Relaxed structures: TiVP2

Biaxial strain was applied to TiVP2 in the (010) plane. Positive strain is tensile. Indices refer to the conventional cell of the ordered crystal (Imm2). On the tetragonal axes of the simpler crystal in which V and Ti aren't told apart, (010) is of the type {100}. The atoms and the rest of the lattice relaxed, so that the only stress is the imposed one.

TiVP2 (Imm2), spin-polarized, relaxed in PBE (GPAW):
{"group": "Imm2", "cell": {"a": 3.198, "b": 3.262, "c": 11.105}, "sites": [["P", "2a", 0, 0, 0.92], ["P", "2b", 0, 0.5, 0.1607], ["Ti", "2b", 0, 0.5, 0.7504], ["V", "2a", 0, 0, 0.5009]]}

TiVP2 (Imm2), spin-polarized, relaxed in r2SCAN (VASP):
{"group": "Imm2", "cell": {"a": 3.206, "b": 3.245, "c": 11.08}, "sites": [["P", "2a", 0, 0, 0.9207], ["P", "2b", 0, 0.5, 0.1605], ["Ti", "2b", 0, 0.5, 0.7487], ["V", "2a", 0, 0, 0.5021]]}

TiVP2 (Imm2), spin-polarized, relaxed in LDA (SIESTA):
{"group": "Imm2", "cell": {"a": 3.142, "b": 3.221, "c": 10.885}, "sites": [["P", "2a", 0, 0, 0.1611], ["P", "2b", 0, 0.5, 0.92], ["Ti", "2a", 0, 0, 0.7504], ["V", "2b", 0, 0.5, 0.5005]]}

TiVP2 (Imm2), +0.8% biaxial strain in the (010) plane, spin-polarized, relaxed in PBE (GPAW):
{"group": "Imm2", "cell": {"a": 3.224, "b": 3.237, "c": 11.194}, "sites": [["P", "2a", 0, 0, 0.9201], ["P", "2b", 0, 0.5, 0.1601], ["Ti", "2b", 0, 0.5, 0.75], ["V", "2a", 0, 0, 0.5017]]}

TiVP2 (Imm2), +0.8% biaxial strain in the (010) plane, spin-polarized, relaxed in r2SCAN (VASP):
{"group": "Imm2", "cell": {"a": 3.224, "b": 3.231, "c": 11.17}, "sites": [["P", "2a", 0, 0, 0.8399], ["P", "2b", 0, 0.5, 0.5793], ["Ti", "2a", 0, 0, 0.2516], ["V", "2b", 0, 0.5, 0.9972]]}

TiVP2 (Imm2), +0.8% biaxial strain in the (010) plane, spin-polarized, relaxed in LDA (SIESTA):
{"group": "Imm2", "cell": {"a": 3.167, "b": 3.195, "c": 10.972}, "sites": [["P", "2a", 0, 0, 0.1604], ["P", "2b", 0, 0.5, 0.9202], ["Ti", "2a", 0, 0, 0.7502], ["V", "2b", 0, 0.5, 0.5012]]}

TiVP2 (Imm2), +1.6% biaxial strain in the (010) plane, spin-polarized, relaxed in PBE (GPAW):
{"group": "Imm2", "cell": {"a": 3.213, "b": 3.249, "c": 11.282}, "sites": [["P", "2a", 0, 0, 0.8404], ["P", "2b", 0, 0.5, 0.5797], ["Ti", "2a", 0, 0, 0.2503], ["V", "2b", 0, 0.5, 0.9976]]}

TiVP2 (Imm2), +1.6% biaxial strain in the (010) plane, spin-polarized, relaxed in r2SCAN (VASP):
{"group": "Imm2", "cell": {"a": 3.203, "b": 3.257, "c": 11.259}, "sites": [["P", "2a", 0, 0, 0.5793], ["P", "2b", 0, 0.5, 0.8403], ["Ti", "2b", 0, 0.5, 0.2519], ["V", "2a", 0, 0, 0.9966]]}

TiVP2 (Imm2), +1.6% biaxial strain in the (010) plane, spin-polarized, relaxed in LDA (SIESTA):
{"group": "Imm2", "cell": {"a": 3.17, "b": 3.192, "c": 11.059}, "sites": [["P", "2a", 0, 0, 0.5796], ["P", "2b", 0, 0.5, 0.8402], ["Ti", "2b", 0, 0.5, 0.2501], ["V", "2a", 0, 0, 0.9981]]}

TiVP2 (Imm2), +2.4% biaxial strain in the (010) plane, spin-polarized, relaxed in PBE (GPAW):
{"group": "Imm2", "cell": {"a": 3.19, "b": 3.275, "c": 11.371}, "sites": [["P", "2a", 0, 0, 0.5796], ["P", "2b", 0, 0.5, 0.8409], ["Ti", "2b", 0, 0.5, 0.2507], ["V", "2a", 0, 0, 0.9968]]}

TiVP2 (Imm2), +2.4% biaxial strain in the (010) plane, spin-polarized, relaxed in r2SCAN (VASP):
{"group": "Imm2", "cell": {"a": 3.183, "b": 3.283, "c": 11.347}, "sites": [["P", "2a", 0, 0, 0.8405], ["P", "2b", 0, 0.5, 0.5793], ["Ti", "2a", 0, 0, 0.2522], ["V", "2b", 0, 0.5, 0.996]]}

TiVP2 (Imm2), +2.4% biaxial strain in the (010) plane, spin-polarized, relaxed in LDA (SIESTA):
{"group": "Imm2", "cell": {"a": 3.145, "b": 3.217, "c": 11.146}, "sites": [["P", "2a", 0, 0, 0.5795], ["P", "2b", 0, 0.5, 0.8408], ["Ti", "2b", 0, 0.5, 0.2504], ["V", "2a", 0, 0, 0.9973]]}

TiVP2 (Imm2), +2.4% biaxial strain in the (010) plane, other dimensions held, spin-polarized, relaxed in PBE (GPAW):
{"group": "Imm2", "cell": {"a": 3.262, "b": 3.275, "c": 11.371}, "sites": [["P", "2a", 0, 0, 0.8402], ["P", "2b", 0, 0.5, 0.5798], ["Ti", "2a", 0, 0, 0.2505], ["V", "2b", 0, 0.5, 0.9976]]}

TiVP2 (Imm2), +2.4% biaxial strain in the (010) plane, other dimensions held, spin-polarized, relaxed in r2SCAN (VASP):
{"group": "Imm2", "cell": {"a": 3.244, "b": 3.283, "c": 11.347}, "sites": [["P", "2a", 0, 0, 0.84], ["P", "2b", 0, 0.5, 0.5794], ["Ti", "2a", 0, 0, 0.2521], ["V", "2b", 0, 0.5, 0.9964]]}

TiVP2 (Imm2), +2.4% biaxial strain in the (010) plane, other dimensions held, spin-polarized, relaxed in LDA (SIESTA):
{"group": "Imm2", "cell": {"a": 3.217, "b": 3.221, "c": 11.146}, "sites": [["P", "2a", 0, 0, 0.9203], ["P", "2b", 0, 0.5, 0.16], ["Ti", "2b", 0, 0.5, 0.7499], ["V", "2a", 0, 0, 0.5018]]}
